Computed properties of Pb4SnSeTeS3 (Imm2)

This crystal was built from Pb4SnSeTe4 (Imm2; itself made from PbTe by substitution) by replacing 75% of the Te by S in an ordered pattern.

We optimised the atoms and lattice with plane-wave PBE in GPAW, keeping the symmetry. For comparison we relaxed it with the machine-learned potential PET-MAD-S 1.6.

Computing times, on virtual CPUs of a shared server
Method | k-points | One run
PBE (GPAW) | 5×5×5 | 9.3 min on 8 CPUs
B3LYP (VASP) | 3×3×3 | not given
PET-MAD-S 1.6 | n/a | 1.2 s on 1 CPU
One run is the wall time to compute the 10-atom cell from scratch, at fixed geometry with those k-points, plus any analysis of its bands, orbitals and charges, which differs between methods.

A machine-learned potential finds that this structure, once disturbed, distorts and gains at least 10 meV per atom. Spin-orbit coupling is left out of the properties listed below, though the crystal holds Pb and Te. The formation energy's elemental references include the S8 molecule.

Method | Band gap (eV) | Formation energy (eV/atom) | Volume per atom (Å³)
PBE | 0.20 | −0.464 | 28.96
PET-MAD-S 1.6 | n/a | −0.579 | 28.61

The PBE gap is so narrow that the bands may be crossed or inverted.

At 0 K, PET-MAD-S 1.6 finds it unstable, with imaginary vibration at the zone centre (down to 136i cm⁻¹).

The crystal is orthorhombic, Imm2 (No. 44), with a = 4.317 Å, b = 6.162 Å, c = 21.770 Å. Its sites are Se 2a (0, 0, 0.9946); Sn 2b (1/2, 0, 0.0947); S 2a (0, 0, 0.5968), 2a (0, 0, 0.7971), 2a (0, 0, 0.4000); Te 2a (0, 0, 0.1954); Pb 2b (0, 1/2, 0.0072), 2b (0, 1/2, 0.2044), 2b (1/2, 0, 0.3124), 2b (0, 1/2, 0.3975). Sn has 2 S at 3.08, 2 Se at 3.07 and 2 Te at 3.08 Å.